Orthorhombic CsNaLi4AsP from first principles

CsNaLi4AsP was built from CsRbLi4As2 (Pmm2) by replacing 50% of the As by P in an ordered pattern, then replacing Rb by Na.

We optimised the atoms and lattice with plane-wave HSE06 in our DFT code, keeping the symmetry. For comparison we relaxed it with r2SCAN (our DFT code) and the machine-learned potential PET-MAD-S 1.6+D3(BJ).

Computing times, on virtual CPUs of a shared AMD EPYC server
Method | k-points | One run
HSE06 (our DFT code) | 5×4×4 | 79 s on 2 CPUs
r2SCAN (our DFT code) | 5×4×4 | 44 s on 1 CPU
r2SCAN+rVV10 (our DFT code) | 5×4×4 | 23 s on 1 CPU
DD-RSH-CAM (VASP) | 3×2×2 | not given
PET-MAD-S 1.6+D3(BJ) | n/a | under 1 s on 1 CPU
One run is the wall time to compute the 8-atom cell from scratch, at fixed geometry with those k-points, plus any analysis of its bands, orbitals and charges, which differs between methods. One run of DD-RSH-CAM (VASP) leaves out the run for its permittivity.

A machine-learned potential finds that this structure, once disturbed, distorts and gains at least 34 meV per atom. The formation energy's elemental references include orthorhombic P.

Orthorhombic, Pmm2 (No. 25), with a = 4.360 Å, b = 6.589 Å, c = 6.461 Å
Li 2g (0, 0.204, 0.511), 2h (1/2, 0.313, 0.692)
P 1b (0, 1/2, 0.774)
As 1c (1/2, 0, 0.454)
Na 1d (1/2, 1/2, 0.140)
Cs 1a (0, 0, 0.005)

Property | HSE06 | r2SCAN | PET-MAD-S 1.6+D3(BJ)
Band gap (eV) | 0.92 | 0.73 | n/a
Formation energy (eV/atom) | −0.579 | −0.624 | −0.643
Volume per atom (Å³) | 23.20 | 23.41 | 22.31
Harmonic-mean electron mass (m_e) | n/a | 0.298 | n/a
Highest TO phonon at Γ (cm⁻¹) | 469 | 467 | 480

In HSE06 the gap is direct. The hybrid DD-RSH-CAM in the program VASP disagrees on the band gap, giving 1.28 eV. All-electron PBEsol in the program Elk disagrees on the band gap, giving 0.37 eV. r2SCAN-L in the program VASP has no result, as its relaxation didn't settle in 14 steps.

At 0 K, HSE06 finds no imaginary vibration at the zone centre, though PBEsol in our DFT code finds it unstable against strain.